Relaxed structures: Al4AsPSb2

The As and Sb atoms of Al4AsPSb2 were arranged in different patterns on the sites that they share. All patterns used one cell of 16 atoms with 6 of these sites, and the atoms and the lattice relaxed.

Al4AsPSb2 (Pm), Pm order with 46% unlike pairs, relaxed in PBE (VASP):
{"group": "Pm", "cell": {"a": 5.898, "b": 4.183, "c": 8.393, "beta": 90.02}, "sites": [["Al", "1a", 0.0229, 0, 0.1412], ["Al", "1a", 0.9701, 0, 0.612], ["Al", "1b", 0.4875, 0.5, 0.3951], ["Al", "1b", 0.5233, 0.5, 0.8515], ["As", "1a", 0.2501, 0, 0.3897], ["P", "1b", 0.7503, 0.5, 0.6145], ["Sb", "1a", 0.2482, 0, 0.8646], ["Sb", "1b", 0.7477, 0.5, 0.1314]]}

Al4AsPSb2 (Pmm2), Pm order with 62% unlike pairs, relaxed in PBE (VASP):
{"group": "Pmm2", "cell": {"a": 4.184, "b": 8.369, "c": 5.932}, "sites": [["Al", "1a", 0, 0, 0.0154], ["Al", "1b", 0, 0.5, 0.0318], ["Al", "2h", 0.5, 0.2576, 0.4763], ["As", "1c", 0.5, 0, 0.2507], ["P", "1d", 0.5, 0.5, 0.2495], ["Sb", "2g", 0, 0.254, 0.75]]}

Al4AsPSb2 (P1), relaxed in PBE (VASP):
16
Lattice="4.1832 -0.0015 -5.9092 4.1874 0.0013 5.9121 4.1855 -8.3775 -0.0005" pbc="T T T"
Sb 4.189 -1.119 -4.43
Al 6.375 -1.08 -2.9
Al 6.272 -5.011 -2.837
Sb 6.284 -7.36 -1.491
As 10.457 -7.365 -1.481
P 6.278 -3.028 -1.469
Al 8.371 -3.159 -0.207
Al 4.183 -3.015 -0.152
Al 8.475 -7.475 0.048
Al 4.078 -7.313 -0.01
Sb 8.369 -5.232 1.473
Sb 4.191 -5.116 1.479
As 4.184 -1.125 1.478
Al 6.18 -1.256 2.962
Al 6.281 -5.199 3.12
P 6.28 -3.169 4.436
